Relaxed structures from a DFT study of Al on Si's site in Si3N4 (P63/m)

They can include metastable forms and reference structures, such as a clean host or a free molecule. Learned potentials proposed many of the starting structures, and made any amorphous part.

A periodic cell (48 N and 36 Si atoms), relaxed in r2SCAN:
84
Lattice="3.8028 -6.5866 5.8122 -7.6055 0 5.8122 -3.8028 -6.5866 -5.8122" pbc="T T T"
N -2.784 -8.762 -2.18
N -6.196 -6.381 -2.18
N -2.428 -4.617 -2.18
N -1.018 -10.997 -0.726
Si -3.593 -9.261 -0.726
N -5.178 -8.556 -0.726
N -9.015 -6.792 -0.726
N -1.409 -6.792 -0.726
Si -6.224 -5.431 -0.726
Si -1.592 -5.067 -0.726
N -4.821 -4.411 -0.726
N -1.375 -1.97 -0.726
Si -0.21 -10.499 0.726
N -7.606 -8.782 0.727
N -2.784 -8.762 0.727
N 0 -8.782 0.726
Si -6.014 -8.106 0.727
Si -8.987 -7.742 0.727
Si -1.382 -7.742 0.726
N -6.196 -6.381 0.727
N -2.428 -4.617 0.727
Si -4.013 -3.912 0.727
N -3.803 -2.196 0.727
Si -2.211 -1.519 0.727
Si -2.421 -12.018 2.18
Si -5.394 -11.654 2.18
N -3.803 -10.978 2.18
N -1.019 -10.998 2.18
Si -3.593 -9.261 2.18
N -5.178 -8.556 2.18
N -9.015 -6.792 2.18
N -1.409 -6.792 2.18
Si -6.224 -5.431 2.18
Si 1.382 -5.431 2.18
Si -9.197 -5.067 2.18
Si -1.592 -5.067 2.18
N -7.605 -4.391 2.18
N -4.821 -4.411 2.18
N 0 -4.391 2.18
Si -7.395 -2.674 2.18
Si 0.21 -2.674 2.18
N -1.375 -1.97 2.18
N -6.231 -11.203 3.633
Si -7.816 -10.499 3.633
Si -0.21 -10.499 3.633
N -7.606 -8.782 3.633
N -2.784 -8.762 3.633
N 0 -8.782 3.633
Si -6.014 -8.106 3.633
Si 1.592 -8.106 3.633
Si -8.987 -7.742 3.633
Si -1.382 -7.742 3.633
N -6.196 -6.381 3.633
N 1.409 -6.381 3.633
N -2.428 -4.617 3.633
Si -4.013 -3.912 3.633
N -6.587 -2.176 3.633
N -3.803 -2.196 3.633
Si -2.211 -1.519 3.633
Si -5.184 -1.155 3.633
Si -5.394 -11.654 5.086
N -3.803 -10.978 5.086
Si -3.593 -9.261 5.086
N -5.178 -8.556 5.086
N -1.409 -6.792 5.086
Si -6.224 -5.431 5.086
Si 1.382 -5.431 5.086
Si -1.592 -5.067 5.086
N -7.606 -4.391 5.086
N -4.821 -4.411 5.086
N 0 -4.391 5.086
Si -7.395 -2.674 5.086
N -6.231 -11.203 6.539
N -2.784 -8.762 6.539
Si -6.014 -8.106 6.539
Si -1.382 -7.742 6.539
N -6.196 -6.381 6.539
N 1.409 -6.381 6.539
N -2.428 -4.617 6.539
Si -4.013 -3.912 6.539
N -6.587 -2.176 6.539
N -5.178 -8.556 7.992
N -1.409 -6.792 7.992
N -4.821 -4.411 7.992

A periodic cell (1 Al, 48 N and 35 Si atoms, charge -1), relaxed in r2SCAN:
84
Lattice="3.8028 -6.5866 5.8122 -7.6055 0 5.8122 -3.8028 -6.5866 -5.8122" pbc="T T T"
N -2.787 -8.749 -2.18
N -6.228 -6.403 -2.165
N -2.415 -4.602 -2.182
N -1.073 -11.01 -0.814
Si -3.58 -9.273 -0.725
N -5.171 -8.563 -0.724
N -8.998 -6.8 -0.736
N -1.424 -6.779 -0.731
Si -6.217 -5.436 -0.726
Si -1.588 -5.058 -0.733
N -4.805 -4.431 -0.7
N -1.373 -1.962 -0.73
Al -0.237 -10.497 0.728
N -7.6 -8.781 0.717
N -2.78 -8.758 0.726
N 0.013 -8.693 0.73
Si -6.007 -8.109 0.729
Si -8.979 -7.733 0.727
Si -1.37 -7.728 0.728
N -6.193 -6.385 0.732
N -2.411 -4.603 0.73
Si -4.002 -3.916 0.734
N -3.799 -2.198 0.73
Si -2.211 -1.509 0.724
Si -2.428 -12.021 2.196
Si -5.404 -11.657 2.18
N -3.819 -10.985 2.171
Si -3.583 -9.274 2.177
N -5.171 -8.559 2.181
N -8.993 -6.798 2.188
N -1.432 -6.781 2.188
Si -6.219 -5.435 2.184
Si 1.392 -5.426 2.177
Si -9.189 -5.068 2.168
Si -1.584 -5.061 2.184
N -7.589 -4.392 2.199
N -4.811 -4.422 2.18
N 0.007 -4.384 2.181
Si -7.394 -2.677 2.181
Si 0.215 -2.667 2.18
N -1.372 -1.967 2.177
N -1.07 -11.018 2.268
N -6.227 -11.207 3.632
Si -7.824 -10.509 3.63
Si -0.22 -10.519 3.64
N -7.599 -8.787 3.625
N -2.788 -8.756 3.631
N -0.005 -8.796 3.65
Si -6.01 -8.113 3.637
Si 1.581 -8.116 3.623
Si -8.977 -7.744 3.639
Si -1.379 -7.748 3.628
N -6.188 -6.384 3.637
N 1.369 -6.399 3.613
N -2.425 -4.612 3.635
Si -4.008 -3.914 3.627
N -6.581 -2.173 3.632
N -3.799 -2.204 3.621
Si -2.209 -1.528 3.636
Si -5.175 -1.157 3.629
Si -5.386 -11.656 5.095
N -3.786 -10.979 5.067
Si -3.59 -9.264 5.083
N -5.165 -8.546 5.088
N -1.418 -6.797 5.085
Si -6.217 -5.423 5.084
Si 1.376 -5.435 5.066
Si -1.597 -5.073 5.088
N -7.6 -4.383 5.09
N -4.819 -4.4 5.073
N -0.016 -4.398 5.085
Si -7.393 -2.666 5.084
N -6.168 -11.229 6.537
N -2.778 -8.771 6.539
Si -6.019 -8.089 6.538
Si -1.38 -7.747 6.536
N -6.155 -6.354 6.533
N 1.395 -6.378 6.537
N -2.438 -4.626 6.536
Si -4.014 -3.909 6.529
N -6.584 -2.165 6.537
N -5.166 -8.545 7.99
N -1.415 -6.797 7.987
N -4.816 -4.403 7.973

A periodic cell (1 Al, 48 N and 35 Si atoms, charge +1), relaxed in r2SCAN:
84
Lattice="3.8028 -6.5866 5.8122 -7.6055 0 5.8122 -3.8028 -6.5866 -5.8122" pbc="T T T"
N -2.789 -8.754 -2.181
N -6.23 -6.405 -2.164
N -2.411 -4.598 -2.182
N -1.075 -11.012 -0.812
Si -3.585 -9.266 -0.726
N -5.174 -8.564 -0.722
N -8.995 -6.8 -0.736
N -1.422 -6.776 -0.731
Si -6.21 -5.441 -0.725
Si -1.593 -5.055 -0.73
N -4.805 -4.429 -0.701
N -1.377 -1.966 -0.732
Al -0.237 -10.519 0.728
N -7.602 -8.781 0.732
N -2.777 -8.766 0.726
N 0.011 -8.696 0.725
Si -6.004 -8.105 0.73
Si -8.986 -7.73 0.725
Si -1.395 -7.717 0.725
N -6.2 -6.384 0.733
N -2.409 -4.6 0.73
Si -4.003 -3.924 0.735
N -3.8 -2.198 0.717
Si -2.205 -1.51 0.724
Si -2.427 -12.03 2.199
Si -5.411 -11.662 2.177
N -3.819 -10.984 2.171
Si -3.586 -9.266 2.179
N -5.174 -8.56 2.182
N -8.995 -6.798 2.189
N -1.423 -6.779 2.183
Si -6.209 -5.439 2.185
Si 1.398 -5.425 2.179
Si -9.187 -5.07 2.172
Si -1.59 -5.058 2.184
N -7.585 -4.391 2.204
N -4.811 -4.42 2.182
N 0.009 -4.383 2.182
Si -7.389 -2.67 2.179
Si 0.213 -2.658 2.178
N -1.376 -1.97 2.177
N -1.068 -11.024 2.267
N -6.225 -11.205 3.633
Si -7.821 -10.524 3.63
Si -0.22 -10.532 3.641
N -2.787 -8.756 3.63
N -0.008 -8.797 3.621
Si -5.999 -8.106 3.638
Si 1.59 -8.113 3.622
Si -8.992 -7.739 3.639
Si -1.39 -7.74 3.626
N -6.194 -6.383 3.64
N 1.367 -6.399 3.614
N -2.423 -4.611 3.634
Si -4.008 -3.92 3.628
N -6.583 -2.17 3.63
N -3.8 -2.204 3.621
Si -2.205 -1.527 3.638
Si -5.18 -1.154 3.627
N -7.602 -8.786 3.653
Si -5.385 -11.659 5.09
N -3.783 -10.978 5.062
Si -3.586 -9.258 5.082
N -5.168 -8.554 5.087
N -1.408 -6.797 5.081
Si -6.208 -5.424 5.084
Si 1.376 -5.44 5.07
Si -1.605 -5.075 5.087
N -7.598 -4.382 5.091
N -4.819 -4.396 5.076
N -0.015 -4.398 5.087
Si -7.392 -2.655 5.082
N -6.159 -11.225 6.537
N -2.779 -8.769 6.537
Si -5.998 -8.08 6.535
Si -1.385 -7.742 6.534
N -6.159 -6.354 6.535
N 1.396 -6.38 6.538
N -2.437 -4.625 6.535
Si -4.013 -3.916 6.53
N -6.586 -2.164 6.536
N -5.171 -8.554 7.988
N -1.407 -6.798 7.984
N -4.817 -4.399 7.976

A periodic cell (1 Al, 48 N and 35 Si atoms, atomic moments summing to 0.7 μB), relaxed in r2SCAN:
84
Lattice="3.8028 -6.5866 5.8122 -7.6055 0 5.8122 -3.8028 -6.5866 -5.8122" pbc="T T T"
N -2.789 -8.752 -2.177
N -6.217 -6.406 -2.166
N -2.406 -4.606 -2.184
N -1.071 -11.021 -0.813
Si -3.59 -9.277 -0.727
N -5.176 -8.569 -0.723
N -8.988 -6.807 -0.733
N -1.419 -6.775 -0.727
Si -6.207 -5.441 -0.728
Si -1.581 -5.047 -0.732
N -4.798 -4.426 -0.709
N -1.375 -1.969 -0.739
Al -0.224 -10.558 0.727
N -7.596 -8.784 0.747
N -2.782 -8.764 0.727
N 0.017 -8.692 0.726
Si -6.003 -8.108 0.731
Si -8.978 -7.737 0.728
Si -1.418 -7.702 0.728
N -6.18 -6.386 0.731
N -2.406 -4.601 0.728
Si -3.997 -3.918 0.728
N -3.796 -2.199 0.697
Si -2.205 -1.51 0.719
Si -2.428 -12.03 2.197
Si -5.4 -11.664 2.18
N -3.815 -10.989 2.174
Si -3.588 -9.281 2.182
N -5.175 -8.566 2.186
N -8.984 -6.806 2.194
N -1.424 -6.776 2.183
Si -6.204 -5.436 2.18
Si 1.396 -5.416 2.179
Si -9.17 -5.074 2.17
Si -1.58 -5.049 2.183
N -7.575 -4.395 2.199
N -4.802 -4.417 2.177
N 0.012 -4.38 2.182
Si -7.378 -2.683 2.179
Si 0.214 -2.663 2.178
N -1.375 -1.972 2.174
N -1.069 -11.026 2.264
N -6.218 -11.212 3.636
Si -7.815 -10.532 3.637
Si -0.214 -10.54 3.63
N -2.786 -8.759 3.63
N -0.001 -8.795 3.567
Si -5.993 -8.102 3.642
Si 1.6 -8.106 3.616
Si -8.993 -7.74 3.643
Si -1.392 -7.742 3.623
N -6.179 -6.38 3.638
N 1.377 -6.397 3.608
N -2.419 -4.614 3.634
Si -4.001 -3.915 3.626
N -6.579 -2.172 3.631
N -3.796 -2.206 3.619
Si -2.207 -1.528 3.635
Si -5.172 -1.159 3.629
N -7.596 -8.787 3.705
Si -5.371 -11.665 5.095
N -3.775 -10.983 5.069
Si -3.576 -9.273 5.086
N -5.157 -8.551 5.09
N -1.407 -6.801 5.077
Si -6.207 -5.414 5.08
Si 1.375 -5.44 5.066
Si -1.593 -5.074 5.087
N -7.592 -4.381 5.09
N -4.81 -4.395 5.075
N -0.011 -4.4 5.086
Si -7.389 -2.663 5.082
N -6.145 -11.237 6.54
N -2.772 -8.771 6.538
Si -5.962 -8.06 6.536
Si -1.377 -7.746 6.533
N 1.401 -6.382 6.535
N -6.153 -6.348 6.533
N -2.431 -4.631 6.536
Si -4.003 -3.914 6.532
N -6.586 -2.162 6.537
N -5.158 -8.551 7.985
N -1.405 -6.802 7.985
N -4.809 -4.398 7.978

A periodic cell (1 Al, 96 N and 71 Si atoms, charge -1), relaxed in r2SCAN:
168
Lattice="0 13.1731 0 11.4083 6.5866 0 -3.8028 6.5866 -11.6244" pbc="T T T"
N -2.365 8.523 -10.898
N 1.018 10.987 -10.899
N 3.8 10.981 -10.896
Si -2.224 11.675 -10.898
Si 5.389 11.671 -10.898
Si 2.412 12.014 -10.899
N -2.358 13.414 -10.899
N 5.197 13.387 -10.898
N 1.36 15.133 -10.899
Al 7.368 15.849 -10.897
Si -0.215 15.853 -10.901
N -2.791 17.593 -10.898
N 0.002 17.566 -10.898
N 4.82 17.589 -10.898
N 7.613 17.659 -10.896
Si 1.593 18.243 -10.896
Si -1.38 18.61 -10.898
Si 6.232 18.62 -10.897
N 1.414 19.969 -10.895
N 5.183 21.742 -10.896
Si 3.597 22.437 -10.894
Si -1.588 8.102 -9.455
N -1.393 6.37 -9.436
N 0.012 8.783 -9.423
N 2.793 8.757 -9.443
Si 0.204 10.498 -9.444
N -1.369 11.219 -9.445
N 6.224 11.212 -9.442
N 2.379 12.963 -9.445
Si -2.418 14.34 -9.447
Si 5.177 14.33 -9.425
Si 2.201 14.689 -9.447
N 6.532 15.333 -9.351
N -1.02 15.366 -9.443
N 3.782 15.365 -9.445
Si 4.017 17.078 -9.447
N 2.426 17.788 -9.444
N 6.172 19.569 -9.434
Si 1.383 20.918 -9.441
Si 6.01 21.285 -9.44
N 7.602 21.963 -9.442
Si 7.81 23.68 -9.444
Si -1.378 5.428 -7.99
N -2.424 8.556 -7.988
Si 3.591 9.258 -7.989
N 1.016 10.995 -7.988
N 3.793 10.972 -7.991
Si -2.22 11.649 -7.999
Si 5.382 11.652 -7.987
Si 2.415 12.016 -7.992
N -2.399 13.381 -7.998
N 5.168 13.361 -7.972
N 1.37 15.137 -7.989
Si -0.209 15.849 -7.994
Si 7.381 15.832 -7.981
N 0.004 17.562 -7.985
N 4.81 17.593 -7.989
N 7.6 17.561 -7.974
Si 1.595 18.24 -7.991
Si 6.222 18.602 -7.994
N 1.417 19.965 -7.988
N 5.178 21.74 -7.984
N 8.62 24.174 -7.989
N -1.409 6.378 -6.536
Si 1.379 7.74 -6.536
Si -1.595 8.105 -6.542
N -0.001 8.78 -6.53
N 2.784 8.757 -6.536
Si 0.206 10.497 -6.538
Si 7.812 10.498 -6.539
N -1.376 11.205 -6.541
N 6.226 11.199 -6.536
N 2.385 12.964 -6.538
Si 5.185 14.323 -6.532
Si 2.214 14.69 -6.539
N -1.02 15.347 -6.547
N 6.589 15.336 -6.509
N 3.804 15.368 -6.539
Si 4.012 17.085 -6.54
N 2.426 17.787 -6.536
N 6.191 19.554 -6.535
Si 8.986 20.913 -6.546
Si 6.013 21.277 -6.536
N 7.604 21.954 -6.539
N -0.001 4.387 -5.092
Si 1.589 5.065 -5.084
Si -1.382 5.429 -5.084
N 1.409 6.791 -5.083
N 5.176 8.554 -5.083
Si 3.591 9.258 -5.086
N 1.015 10.996 -5.084
N 3.798 10.975 -5.087
N 8.62 10.999 -5.087
Si 5.391 11.651 -5.083
Si 2.417 12.017 -5.086
N 5.207 13.373 -5.076
N 1.376 15.142 -5.09
N 8.982 15.142 -5.083
Si -0.211 15.843 -5.095
Si 7.395 15.841 -5.074
N 4.818 17.583 -5.086
N 7.603 17.56 -5.075
Si 9.193 18.238 -5.09
Si 6.222 18.601 -5.086
N 9.01 19.961 -5.097
N -1.018 15.338 -3.661
N 2.427 4.619 -3.632
N 6.188 6.379 -3.634
Si 1.38 7.739 -3.63
Si 6.015 8.103 -3.632
N 0 8.78 -3.631
N 2.782 8.762 -3.635
N 7.605 8.782 -3.637
Si 0.206 10.497 -3.632
Si 7.814 10.499 -3.632
N 6.227 11.199 -3.632
N 2.393 12.964 -3.635
N 9.996 12.967 -3.634
Si 5.182 14.327 -3.628
Si 2.208 14.692 -3.63
Si 9.816 14.69 -3.633
N 6.588 15.342 -3.622
N 3.802 15.368 -3.639
Si 4.009 17.084 -3.633
N 10.03 17.788 -3.636
Si 8.987 20.91 -3.642
Si -0.225 2.66 -2.189
N -0.005 4.389 -2.196
Si 1.584 5.063 -2.174
Si 6.219 5.429 -2.18
N 1.406 6.795 -2.177
N 5.171 8.55 -2.183
Si 3.593 9.264 -2.184
N 1.015 11.001 -2.182
N 3.807 10.976 -2.19
N 8.612 11.007 -2.183
Si 5.398 11.653 -2.176
Si 2.424 12.016 -2.181
Si 10.024 12.015 -2.176
N 5.219 13.377 -2.176
N 1.378 15.142 -2.184
N 8.983 15.153 -2.183
Si 7.394 15.844 -2.174
N 4.82 17.582 -2.184
N 7.597 17.557 -2.176
Si 9.186 18.239 -2.185
N 8.972 19.949 -2.2
N 10.333 8.749 -0.82
Si 4.006 3.912 -0.729
N 2.433 4.633 -0.726
N 6.181 6.376 -0.727
Si 8.979 7.743 -0.747
Si 1.385 7.753 -0.727
Si 6.004 8.102 -0.726
N -0.003 8.789 -0.729
N 2.782 8.78 -0.735
N 7.584 8.778 -0.729
Si 0.204 10.507 -0.727
Si 7.819 10.491 -0.724
N 6.228 11.201 -0.724
N 2.41 12.957 -0.735
N 9.975 12.982 -0.735
Si 5.186 14.332 -0.725
Si 2.214 14.689 -0.717
Si 9.813 14.699 -0.728
N 6.596 15.343 -0.72
N 3.814 15.37 -0.748
N 10.027 17.799 -0.729

A periodic cell (96 N and 72 Si atoms), relaxed in r2SCAN:
168
Lattice="0 13.1731 0 11.4083 6.5866 0 -3.8028 6.5866 -11.6244" pbc="T T T"
N -2.428 8.556 -10.898
N 1.018 10.998 -10.898
N 3.803 10.978 -10.898
Si -2.211 11.654 -10.898
Si 5.394 11.654 -10.898
Si 2.421 12.018 -10.898
N -2.393 13.379 -10.898
N 5.212 13.379 -10.898
N 1.375 15.143 -10.898
Si -0.21 15.848 -10.898
Si 7.395 15.848 -10.898
N -2.784 17.584 -10.898
N 0 17.564 -10.898
N 4.821 17.584 -10.898
N 7.606 17.564 -10.898
Si 1.592 18.24 -10.898
Si -1.382 18.604 -10.898
Si 6.224 18.604 -10.898
N 1.409 19.965 -10.898
N 5.178 21.73 -10.898
Si 3.593 22.434 -10.898
N -1.409 6.381 -9.445
Si -1.592 8.106 -9.445
N 0 8.782 -9.445
N 2.784 8.762 -9.445
Si 0.21 10.499 -9.445
N -1.375 11.203 -9.445
N 6.231 11.203 -9.445
N 2.393 12.967 -9.445
Si -2.421 14.328 -9.445
Si 5.184 14.328 -9.445
Si 2.211 14.692 -9.445
N -1.018 15.349 -9.445
N 6.587 15.349 -9.445
N 3.803 15.369 -9.445
Si 4.013 17.085 -9.445
N 2.428 17.79 -9.445
N 6.196 19.554 -9.445
Si 1.382 20.915 -9.445
Si 6.014 21.279 -9.445
N 7.606 21.955 -9.445
Si 7.816 23.672 -9.445
Si -1.382 5.431 -7.992
N -2.428 8.556 -7.992
Si 3.593 9.261 -7.992
N 1.019 10.998 -7.992
N 3.803 10.978 -7.992
Si -2.211 11.654 -7.992
Si 5.394 11.654 -7.992
Si 2.421 12.018 -7.992
N -2.393 13.379 -7.992
N 5.212 13.379 -7.992
N 1.375 15.143 -7.992
Si -0.21 15.848 -7.992
Si 7.395 15.848 -7.992
N 0 17.564 -7.992
N 4.821 17.584 -7.992
N 7.606 17.564 -7.992
Si 1.592 18.241 -7.992
Si 6.224 18.604 -7.992
N 1.409 19.965 -7.992
N 5.178 21.73 -7.992
N 8.624 24.171 -7.992
N -1.409 6.381 -6.539
Si 1.382 7.742 -6.539
Si -1.592 8.106 -6.539
N 0 8.782 -6.539
N 2.784 8.762 -6.539
Si 0.21 10.499 -6.539
Si 7.816 10.499 -6.539
N -1.375 11.203 -6.539
N 6.231 11.203 -6.539
N 2.393 12.967 -6.539
Si 5.184 14.328 -6.539
Si 2.211 14.692 -6.539
N -1.018 15.349 -6.539
N 6.587 15.349 -6.539
N 3.803 15.369 -6.539
Si 4.013 17.085 -6.539
N 2.428 17.79 -6.539
N 6.196 19.554 -6.539
Si 8.987 20.915 -6.539
Si 6.014 21.279 -6.539
N 7.606 21.955 -6.539
N 0 4.391 -5.086
Si 1.592 5.067 -5.086
Si -1.382 5.431 -5.086
N 1.409 6.792 -5.086
N 5.178 8.556 -5.086
Si 3.593 9.261 -5.086
N 1.019 10.998 -5.086
N 3.803 10.978 -5.086
N 8.624 10.998 -5.086
Si 5.394 11.654 -5.086
Si 2.421 12.018 -5.086
N 5.212 13.379 -5.086
N 1.375 15.143 -5.086
N 8.98 15.143 -5.086
Si -0.21 15.848 -5.086
Si 7.395 15.848 -5.086
N 4.821 17.584 -5.086
N 7.605 17.564 -5.086
Si 9.197 18.241 -5.086
Si 6.224 18.604 -5.086
N 9.015 19.965 -5.086
N -1.018 2.176 -3.633
N 2.428 4.617 -3.633
N 6.196 6.381 -3.633
Si 1.382 7.742 -3.633
Si 6.014 8.106 -3.633
N 0 8.782 -3.633
N 2.784 8.762 -3.633
N 7.606 8.782 -3.633
Si 0.21 10.499 -3.633
Si 7.816 10.499 -3.633
N 6.231 11.203 -3.633
N 2.393 12.967 -3.633
N 9.999 12.967 -3.633
Si 5.184 14.328 -3.633
Si 2.211 14.692 -3.633
Si 9.817 14.692 -3.633
N 6.587 15.349 -3.633
N 3.803 15.369 -3.633
Si 4.013 17.085 -3.633
N 10.033 17.79 -3.633
Si 8.987 20.915 -3.633
Si -0.21 2.674 -2.18
N 0 4.391 -2.18
Si 1.592 5.067 -2.18
Si 6.224 5.431 -2.18
N 1.409 6.792 -2.18
N 5.178 8.556 -2.18
Si 3.593 9.261 -2.18
N 1.019 10.998 -2.18
N 3.803 10.978 -2.18
N 8.624 10.998 -2.18
Si 5.394 11.654 -2.18
Si 2.421 12.018 -2.18
Si 10.027 12.018 -2.18
N 5.212 13.379 -2.18
N 1.375 15.143 -2.18
N 8.98 15.143 -2.18
Si 7.395 15.848 -2.18
N 4.821 17.584 -2.18
N 7.606 17.564 -2.18
Si 9.197 18.241 -2.18
N 9.015 19.965 -2.18
Si 4.013 3.912 -0.726
N 2.428 4.617 -0.726
N 6.196 6.381 -0.726
Si 1.382 7.742 -0.726
Si 8.987 7.742 -0.726
Si 6.014 8.106 -0.726
N 0 8.782 -0.726
N 2.784 8.762 -0.726
N 7.606 8.782 -0.726
N 10.39 8.762 -0.726
Si 0.21 10.499 -0.726
Si 7.816 10.499 -0.726
N 6.231 11.203 -0.726
N 2.393 12.967 -0.726
N 9.999 12.967 -0.726
Si 5.184 14.328 -0.726
Si 2.211 14.692 -0.726
Si 9.817 14.692 -0.726
N 6.587 15.349 -0.726
N 3.803 15.369 -0.726
N 10.033 17.79 -0.726

A periodic cell (1 Al, 96 N and 71 Si atoms, atomic moments summing to 0.7 μB), relaxed in r2SCAN:
168
Lattice="0 13.1731 0 11.4083 6.5866 0 -3.8028 6.5866 -11.6244" pbc="T T T"
N -2.355 8.528 -10.898
N 1.019 10.988 -10.899
N 3.8 10.98 -10.9
Si -2.175 11.703 -10.899
Si 5.389 11.667 -10.899
Si 2.416 12.015 -10.9
N -2.362 13.419 -10.899
N 5.193 13.383 -10.898
N 1.358 15.132 -10.9
Al 7.37 15.796 -10.898
Si -0.214 15.855 -10.902
N -2.79 17.596 -10.9
N 0.003 17.567 -10.896
N 4.816 17.585 -10.898
N 7.613 17.655 -10.897
Si 1.594 18.242 -10.896
Si -1.378 18.61 -10.898
Si 6.182 18.642 -10.898
N 1.418 19.966 -10.897
N 5.182 21.743 -10.897
Si 3.594 22.438 -10.896
Si -1.579 8.097 -9.454
N -1.391 6.369 -9.435
N 0.017 8.78 -9.425
N 2.794 8.756 -9.445
Si 0.216 10.491 -9.445
N -1.363 11.221 -9.45
N 6.224 11.21 -9.443
N 2.38 12.962 -9.447
Si 5.167 14.323 -9.427
Si -2.416 14.352 -9.443
Si 2.195 14.686 -9.448
N 6.527 15.33 -9.355
N -1.018 15.368 -9.442
N 3.778 15.363 -9.447
Si 4.007 17.072 -9.444
N 2.425 17.787 -9.442
N 6.174 19.572 -9.44
Si 1.39 20.912 -9.442
Si 6.012 21.299 -9.442
N 7.605 21.967 -9.446
Si 7.812 23.688 -9.446
Si -1.377 5.428 -7.988
N -2.42 8.555 -7.99
Si 3.59 9.258 -7.99
N 1.015 10.996 -7.99
N 3.793 10.97 -7.993
Si 5.382 11.65 -7.988
Si -2.207 11.661 -8.002
Si 2.417 12.016 -7.993
N -2.397 13.385 -7.999
N 5.169 13.361 -7.975
N 1.369 15.137 -7.99
Si -0.208 15.849 -7.99
Si 7.385 15.815 -7.988
N 0.005 17.561 -7.975
N 4.808 17.591 -7.99
N 7.6 17.562 -8.044
Si 1.594 18.241 -7.989
Si 6.207 18.606 -7.998
N 1.418 19.964 -7.988
N 5.179 21.737 -7.987
N 8.622 24.175 -7.99
N -1.407 6.376 -6.533
Si 1.381 7.74 -6.538
Si -1.592 8.102 -6.54
N 0 8.779 -6.532
N 2.785 8.757 -6.538
Si 0.207 10.495 -6.541
Si 7.811 10.5 -6.54
N -1.38 11.203 -6.548
N 6.226 11.199 -6.538
N 2.387 12.964 -6.54
Si 5.182 14.324 -6.535
Si 2.213 14.688 -6.541
N -1.018 15.35 -6.541
N 6.59 15.343 -6.517
N 3.803 15.368 -6.541
Si 4.008 17.082 -6.537
N 2.424 17.787 -6.532
N 6.197 19.55 -6.544
Si 8.988 20.919 -6.542
Si 6.016 21.279 -6.538
N 7.606 21.956 -6.541
N -0.001 4.388 -5.062
Si 1.591 5.069 -5.081
Si -1.385 5.429 -5.081
N 1.409 6.792 -5.083
N 5.177 8.551 -5.087
Si 3.594 9.259 -5.088
N 1.012 10.998 -5.088
N 3.799 10.975 -5.089
N 8.621 10.998 -5.087
Si 5.39 11.652 -5.086
Si 2.417 12.017 -5.088
N 5.211 13.376 -5.081
N 1.38 15.142 -5.089
N 8.984 15.139 -5.081
Si -0.205 15.84 -5.09
Si 7.399 15.839 -5.078
N 4.815 17.585 -5.085
N 7.603 17.561 -5.106
Si 9.195 18.243 -5.093
Si 6.218 18.601 -5.089
N 9.012 19.966 -5.095
N -1.017 15.344 -3.653
N 2.422 4.617 -3.625
N 6.191 6.376 -3.638
Si 1.382 7.743 -3.633
Si 6.014 8.102 -3.634
N 0.002 8.782 -3.63
N 2.783 8.762 -3.637
N 7.604 8.783 -3.636
Si 0.206 10.5 -3.634
Si 7.811 10.498 -3.635
N 6.227 11.2 -3.635
N 2.394 12.964 -3.637
N 10.001 12.963 -3.626
Si 5.185 14.327 -3.631
Si 2.212 14.689 -3.631
Si 9.821 14.692 -3.631
N 6.589 15.346 -3.628
N 3.804 15.366 -3.638
Si 4.01 17.08 -3.631
N 10.027 17.786 -3.641
Si 8.984 20.912 -3.638
Si -0.221 2.642 -2.183
Si 1.596 5.075 -2.171
Si 6.221 5.43 -2.183
N 1.405 6.798 -2.175
N 5.17 8.549 -2.186
Si 3.595 9.266 -2.188
N 1.015 11.003 -2.185
N 3.807 10.977 -2.19
N 8.611 11.004 -2.181
Si 5.397 11.653 -2.18
Si 2.425 12.015 -2.183
Si 10.008 12.02 -2.172
N 5.223 13.377 -2.18
N 1.383 15.144 -2.182
N 8.983 15.15 -2.183
Si 7.393 15.844 -2.177
N 4.819 17.584 -2.184
N 7.598 17.557 -2.186
Si 9.186 18.238 -2.188
N 8.972 19.949 -2.199
N -0.005 4.389 -2.127
N 10.328 8.744 -0.816
Si 4.019 3.904 -0.729
N 2.439 4.634 -0.723
N 6.183 6.375 -0.729
Si 8.969 7.737 -0.745
Si 1.387 7.764 -0.731
Si 5.998 8.099 -0.728
N 0 8.794 -0.728
N 2.783 8.782 -0.736
N 7.58 8.776 -0.728
Si 0.205 10.515 -0.729
Si 7.811 10.486 -0.727
N 6.228 11.2 -0.726
N 2.412 12.957 -0.736
N 9.976 12.985 -0.73
Si 5.193 14.326 -0.728
Si 2.224 14.685 -0.718
Si 9.815 14.713 -0.728
N 6.597 15.344 -0.723
N 3.82 15.367 -0.747
N 10.025 17.796 -0.731
